Relaxed structures: Nb2VN3

In Nb2VN3, every V atom was replaced by Al, Hf or Ta. Each began in the structure of Nb2VN3, and the atoms and the lattice relaxed within its symmetry.

Nb2VN3 (C2/m), unstable to distortion according to a learned potential, relaxed in PBEsol:
{"group": "C2/m", "cell": {"a": 10.029, "b": 3.002, "c": 8.703, "beta": 115.5}, "sites": [["N", "4i", 0.0145, 0.5, 0.759], ["N", "4i", 0.1701, 0, 0.6055], ["N", "4i", 0.1726, 0, 0.0949], ["Nb", "2b", 0, 0.5, 0], ["Nb", "2d", 0, 0.5, 0.5], ["Nb", "4i", 0.1649, 0, 0.3436], ["V", "4i", 0.1774, 0, 0.8623]]}

Nb2TaN3 (C2/m), unstable to distortion according to a learned potential, relaxed in PBEsol:
{"group": "C2/m", "cell": {"a": 10.187, "b": 3.05, "c": 8.923, "beta": 114.66}, "sites": [["N", "4i", 0.0018, 0.5, 0.7497], ["N", "4i", 0.1681, 0, 0.6057], ["N", "4i", 0.1709, 0, 0.1042], ["Nb", "2b", 0, 0.5, 0], ["Nb", "2d", 0, 0.5, 0.5], ["Nb", "4i", 0.1688, 0, 0.3526], ["Ta", "4i", 0.1675, 0, 0.8498]]}

Nb2AlN3 (C2/m), held on the lattice of Nb2VN3, relaxed in PBEsol:
{"group": "C2/m", "cell": {"a": 10.029, "b": 3.002, "c": 8.704, "beta": 115.5}, "sites": [["Al", "4i", 0.1732, 0, 0.8407], ["N", "4i", 0.0227, 0.5, 0.7635], ["N", "4i", 0.171, 0, 0.6054], ["N", "4i", 0.1793, 0, 0.0834], ["Nb", "2b", 0, 0.5, 0], ["Nb", "2d", 0, 0.5, 0.5], ["Nb", "4i", 0.1612, 0, 0.3368]]}
